Relaxed structures: InGa2N2As

Biaxial strain was applied to InGa2N2As in the (001) plane. Positive strain is tensile. Indices refer to the conventional cell of the ordered crystal (Imm2). The atoms and the rest of the lattice relaxed, so that the only stress is the imposed one.

InGa2N2As (Imm2), relaxed in MS-PBEl (VASP):
{"group": "Imm2", "cell": {"a": 3.466, "b": 3.658, "c": 15.38}, "sites": [["As", "2b", 0, 0.5, 0.4034], ["Ga", "2a", 0, 0, 0.3037], ["Ga", "2a", 0, 0, 0.6726], ["In", "2a", 0, 0, 0.0276], ["N", "2b", 0, 0.5, 0.1076], ["N", "2b", 0, 0.5, 0.7352]]}

InGa2N2As (Imm2), relaxed in LDA (CP2K):
{"group": "Imm2", "cell": {"a": 3.42, "b": 3.606, "c": 15.247}, "sites": [["As", "2b", 0, 0.5, 0.4034], ["Ga", "2a", 0, 0, 0.3038], ["Ga", "2a", 0, 0, 0.6728], ["In", "2a", 0, 0, 0.0277], ["N", "2b", 0, 0.5, 0.1071], ["N", "2b", 0, 0.5, 0.7351]]}

InGa2N2As (Imm2), -1.5% biaxial strain in the (001) plane, relaxed in r2SCAN (our DFT code):
{"group": "Imm2", "cell": {"a": 3.435, "b": 3.574, "c": 15.433}, "sites": [["As", "2b", 0, 0.5, 0.4038], ["Ga", "2a", 0, 0, 0.3041], ["Ga", "2a", 0, 0, 0.6727], ["In", "2a", 0, 0, 0.0265], ["N", "2b", 0, 0.5, 0.1073], ["N", "2b", 0, 0.5, 0.7355]]}

InGa2N2As (Imm2), -1.5% biaxial strain in the (001) plane, relaxed in PBEsol (our DFT code):
{"group": "Imm2", "cell": {"a": 3.385, "b": 3.573, "c": 15.616}, "sites": [["As", "2a", 0, 0, 0.4034], ["Ga", "2b", 0, 0.5, 0.3038], ["Ga", "2b", 0, 0.5, 0.6728], ["In", "2b", 0, 0.5, 0.0277], ["N", "2a", 0, 0, 0.1068], ["N", "2a", 0, 0, 0.7355]]}

InGa2N2As (Imm2), -1.5% biaxial strain in the (001) plane, relaxed in MS-PBEl (VASP):
{"group": "Imm2", "cell": {"a": 3.414, "b": 3.603, "c": 15.679}, "sites": [["As", "2a", 0, 0, 0.4035], ["Ga", "2b", 0, 0.5, 0.3037], ["Ga", "2b", 0, 0.5, 0.6724], ["In", "2b", 0, 0.5, 0.0272], ["N", "2a", 0, 0, 0.1072], ["N", "2a", 0, 0, 0.736]]}

InGa2N2As (Imm2), -1.5% biaxial strain in the (001) plane, relaxed in HSE06 (our DFT code):
{"group": "Imm2", "cell": {"a": 3.44, "b": 3.57, "c": 15.4}, "sites": [["As", "2b", 0, 0.5, 0.4044], ["Ga", "2a", 0, 0, 0.304], ["Ga", "2a", 0, 0, 0.6725], ["In", "2a", 0, 0, 0.0266], ["N", "2b", 0, 0.5, 0.107], ["N", "2b", 0, 0.5, 0.7355]]}

InGa2N2As (Imm2), -1.5% biaxial strain in the (001) plane, relaxed in LDA (CP2K):
{"group": "Imm2", "cell": {"a": 3.369, "b": 3.552, "c": 15.546}, "sites": [["As", "2b", 0, 0.5, 0.4034], ["Ga", "2a", 0, 0, 0.3042], ["Ga", "2a", 0, 0, 0.6728], ["In", "2a", 0, 0, 0.0272], ["N", "2b", 0, 0.5, 0.1066], ["N", "2b", 0, 0.5, 0.7358]]}

InGa2N2As (Imm2), -0.75% biaxial strain in the (001) plane, relaxed in r2SCAN (our DFT code):
{"group": "Imm2", "cell": {"a": 3.461, "b": 3.602, "c": 15.285}, "sites": [["As", "2a", 0, 0, 0.4038], ["Ga", "2b", 0, 0.5, 0.3039], ["Ga", "2b", 0, 0.5, 0.6727], ["In", "2b", 0, 0.5, 0.0269], ["N", "2a", 0, 0, 0.1076], ["N", "2a", 0, 0, 0.7351]]}

InGa2N2As (Imm2), -0.75% biaxial strain in the (001) plane, relaxed in PBEsol (our DFT code):
{"group": "Imm2", "cell": {"a": 3.41, "b": 3.601, "c": 15.464}, "sites": [["As", "2b", 0, 0.5, 0.4034], ["Ga", "2a", 0, 0, 0.3036], ["Ga", "2a", 0, 0, 0.6728], ["In", "2a", 0, 0, 0.0279], ["N", "2b", 0, 0.5, 0.107], ["N", "2b", 0, 0.5, 0.7352]]}

InGa2N2As (Imm2), -0.75% biaxial strain in the (001) plane, relaxed in MS-PBEl (VASP):
{"group": "Imm2", "cell": {"a": 3.44, "b": 3.631, "c": 15.538}, "sites": [["As", "2b", 0, 0.5, 0.4034], ["Ga", "2a", 0, 0, 0.3037], ["Ga", "2a", 0, 0, 0.6726], ["In", "2a", 0, 0, 0.0273], ["N", "2b", 0, 0.5, 0.1074], ["N", "2b", 0, 0.5, 0.7357]]}

InGa2N2As (Imm2), -0.75% biaxial strain in the (001) plane, relaxed in HSE06 (our DFT code):
{"group": "Imm2", "cell": {"a": 3.467, "b": 3.597, "c": 15.253}, "sites": [["As", "2b", 0, 0.5, 0.4044], ["Ga", "2a", 0, 0, 0.3037], ["Ga", "2a", 0, 0, 0.6725], ["In", "2a", 0, 0, 0.0269], ["N", "2b", 0, 0.5, 0.1073], ["N", "2b", 0, 0.5, 0.7351]]}

InGa2N2As (Imm2), -0.75% biaxial strain in the (001) plane, relaxed in LDA (CP2K):
{"group": "Imm2", "cell": {"a": 3.394, "b": 3.579, "c": 15.397}, "sites": [["As", "2a", 0, 0, 0.4035], ["Ga", "2b", 0, 0.5, 0.304], ["Ga", "2b", 0, 0.5, 0.6728], ["In", "2b", 0, 0.5, 0.0274], ["N", "2a", 0, 0, 0.1069], ["N", "2a", 0, 0, 0.7355]]}

InGa2N2As (Imm2), +0.75% biaxial strain in the (001) plane, relaxed in r2SCAN (our DFT code):
{"group": "Imm2", "cell": {"a": 3.513, "b": 3.656, "c": 14.991}, "sites": [["As", "2a", 0, 0, 0.4037], ["Ga", "2b", 0, 0.5, 0.3034], ["Ga", "2b", 0, 0.5, 0.6728], ["In", "2b", 0, 0.5, 0.0276], ["N", "2a", 0, 0, 0.1083], ["N", "2a", 0, 0, 0.7343]]}

InGa2N2As (Imm2), +0.75% biaxial strain in the (001) plane, relaxed in PBEsol (our DFT code):
{"group": "Imm2", "cell": {"a": 3.462, "b": 3.655, "c": 15.163}, "sites": [["As", "2a", 0, 0, 0.4034], ["Ga", "2b", 0, 0.5, 0.3032], ["Ga", "2b", 0, 0.5, 0.6729], ["In", "2b", 0, 0.5, 0.0285], ["N", "2a", 0, 0, 0.1076], ["N", "2a", 0, 0, 0.7345]]}

InGa2N2As (Imm2), +0.75% biaxial strain in the (001) plane, relaxed in MS-PBEl (VASP):
{"group": "Imm2", "cell": {"a": 3.492, "b": 3.686, "c": 15.238}, "sites": [["As", "2a", 0, 0, 0.4034], ["Ga", "2b", 0, 0.5, 0.3038], ["Ga", "2b", 0, 0.5, 0.6725], ["In", "2b", 0, 0.5, 0.0278], ["N", "2a", 0, 0, 0.1077], ["N", "2a", 0, 0, 0.7348]]}

InGa2N2As (Imm2), +0.75% biaxial strain in the (001) plane, relaxed in HSE06 (our DFT code):
{"group": "Imm2", "cell": {"a": 3.519, "b": 3.651, "c": 14.949}, "sites": [["As", "2b", 0, 0.5, 0.4043], ["Ga", "2a", 0, 0, 0.3032], ["Ga", "2a", 0, 0, 0.6726], ["In", "2a", 0, 0, 0.0276], ["N", "2b", 0, 0.5, 0.108], ["N", "2b", 0, 0.5, 0.7342]]}

InGa2N2As (Imm2), +0.75% biaxial strain in the (001) plane, relaxed in LDA (CP2K):
{"group": "Imm2", "cell": {"a": 3.446, "b": 3.633, "c": 15.097}, "sites": [["As", "2b", 0, 0.5, 0.4034], ["Ga", "2a", 0, 0, 0.3036], ["Ga", "2a", 0, 0, 0.6728], ["In", "2a", 0, 0, 0.028], ["N", "2b", 0, 0.5, 0.1074], ["N", "2b", 0, 0.5, 0.7347]]}

InGa2N2As (Imm2), +1.5% biaxial strain in the (001) plane, relaxed in r2SCAN (our DFT code):
{"group": "Imm2", "cell": {"a": 3.539, "b": 3.683, "c": 14.838}, "sites": [["As", "2a", 0, 0, 0.4037], ["Ga", "2b", 0, 0.5, 0.303], ["Ga", "2b", 0, 0.5, 0.6728], ["In", "2b", 0, 0.5, 0.028], ["N", "2a", 0, 0, 0.1087], ["N", "2a", 0, 0, 0.7337]]}

InGa2N2As (Imm2), +1.5% biaxial strain in the (001) plane, relaxed in PBEsol (our DFT code):
{"group": "Imm2", "cell": {"a": 3.488, "b": 3.682, "c": 15.003}, "sites": [["As", "2b", 0, 0.5, 0.4033], ["Ga", "2a", 0, 0, 0.3029], ["Ga", "2a", 0, 0, 0.6729], ["In", "2a", 0, 0, 0.0289], ["N", "2b", 0, 0.5, 0.108], ["N", "2b", 0, 0.5, 0.734]]}

InGa2N2As (Imm2), +1.5% biaxial strain in the (001) plane, relaxed in MS-PBEl (VASP):
{"group": "Imm2", "cell": {"a": 3.518, "b": 3.713, "c": 15.098}, "sites": [["As", "2b", 0, 0.5, 0.4034], ["Ga", "2a", 0, 0, 0.3037], ["Ga", "2a", 0, 0, 0.6726], ["In", "2a", 0, 0, 0.028], ["N", "2b", 0, 0.5, 0.108], ["N", "2b", 0, 0.5, 0.7344]]}

InGa2N2As (Imm2), +1.5% biaxial strain in the (001) plane, relaxed in HSE06 (our DFT code):
{"group": "Imm2", "cell": {"a": 3.545, "b": 3.678, "c": 14.797}, "sites": [["As", "2a", 0, 0, 0.4043], ["Ga", "2b", 0, 0.5, 0.3029], ["Ga", "2b", 0, 0.5, 0.6727], ["In", "2b", 0, 0.5, 0.028], ["N", "2a", 0, 0, 0.1085], ["N", "2a", 0, 0, 0.7337]]}

InGa2N2As (Imm2), +1.5% biaxial strain in the (001) plane, relaxed in LDA (CP2K):
{"group": "Imm2", "cell": {"a": 3.471, "b": 3.66, "c": 14.941}, "sites": [["As", "2a", 0, 0, 0.4034], ["Ga", "2b", 0, 0.5, 0.3034], ["Ga", "2b", 0, 0.5, 0.6729], ["In", "2b", 0, 0.5, 0.0283], ["N", "2a", 0, 0, 0.1078], ["N", "2a", 0, 0, 0.7343]]}

InGa2N2As (Imm2), +1.5% biaxial strain in the (001) plane, other dimensions held, relaxed in r2SCAN (our DFT code):
{"group": "Imm2", "cell": {"a": 3.539, "b": 3.683, "c": 15.14}, "sites": [["As", "2a", 0, 0, 0.4038], ["Ga", "2b", 0, 0.5, 0.3035], ["Ga", "2b", 0, 0.5, 0.6726], ["In", "2b", 0, 0.5, 0.0275], ["N", "2a", 0, 0, 0.1081], ["N", "2a", 0, 0, 0.7344]]}

InGa2N2As (Imm2), +1.5% biaxial strain in the (001) plane, other dimensions held, relaxed in PBEsol (our DFT code):
{"group": "Imm2", "cell": {"a": 3.488, "b": 3.682, "c": 15.317}, "sites": [["As", "2a", 0, 0, 0.4034], ["Ga", "2b", 0, 0.5, 0.3032], ["Ga", "2b", 0, 0.5, 0.6727], ["In", "2b", 0, 0.5, 0.0285], ["N", "2a", 0, 0, 0.1075], ["N", "2a", 0, 0, 0.7347]]}

InGa2N2As (Imm2), +1.5% biaxial strain in the (001) plane, other dimensions held, relaxed in MS-PBEl (VASP):
{"group": "Imm2", "cell": {"a": 3.518, "b": 3.713, "c": 15.383}, "sites": [["As", "2a", 0, 0, 0.4036], ["Ga", "2b", 0, 0.5, 0.3039], ["Ga", "2b", 0, 0.5, 0.6721], ["In", "2b", 0, 0.5, 0.0278], ["N", "2a", 0, 0, 0.1076], ["N", "2a", 0, 0, 0.735]]}

InGa2N2As (Imm2), +1.5% biaxial strain in the (001) plane, other dimensions held, relaxed in HSE06 (our DFT code):
{"group": "Imm2", "cell": {"a": 3.545, "b": 3.678, "c": 15.102}, "sites": [["As", "2b", 0, 0.5, 0.4044], ["Ga", "2a", 0, 0, 0.3034], ["Ga", "2a", 0, 0, 0.6724], ["In", "2a", 0, 0, 0.0275], ["N", "2b", 0, 0.5, 0.1078], ["N", "2b", 0, 0.5, 0.7344]]}

InGa2N2As (Imm2), +1.5% biaxial strain in the (001) plane, other dimensions held, relaxed in LDA (CP2K):
{"group": "Imm2", "cell": {"a": 3.471, "b": 3.66, "c": 15.249}, "sites": [["As", "2b", 0, 0.5, 0.4035], ["Ga", "2a", 0, 0, 0.3036], ["Ga", "2a", 0, 0, 0.6726], ["In", "2a", 0, 0, 0.028], ["N", "2b", 0, 0.5, 0.1073], ["N", "2b", 0, 0.5, 0.7349]]}
